Relaxed structures: NaYF2I2

In NaYF2I2, every Na atom was replaced by Li, K or Ag. Each began in the structure of NaYF2I2, and the atoms and the lattice relaxed within its symmetry.

NaYF2I2 (R3m), unstable to distortion according to a learned potential, relaxed in PBE+D3(BJ):
{"group": "R3m", "cell": {"a": 4.148, "c": 30.966}, "sites": [["F", "3a", 0, 0, 0.0983], ["F", "3a", 0, 0, 0.7119], ["I", "3a", 0, 0, 0.3026], ["I", "3a", 0, 0, 0.8714], ["Na", "3a", 0, 0, 0.4832], ["Y", "3a", 0, 0, 0.0327]]}

AgYF2I2 (R3m), held on the lattice of NaYF2I2, relaxed in PBE+D3(BJ):
{"group": "R3m", "cell": {"a": 4.148, "c": 30.969}, "sites": [["Ag", "3a", 0, 0, 0.4901], ["F", "3a", 0, 0, 0.0976], ["F", "3a", 0, 0, 0.71], ["I", "3a", 0, 0, 0.302], ["I", "3a", 0, 0, 0.8669], ["Y", "3a", 0, 0, 0.0334]]}
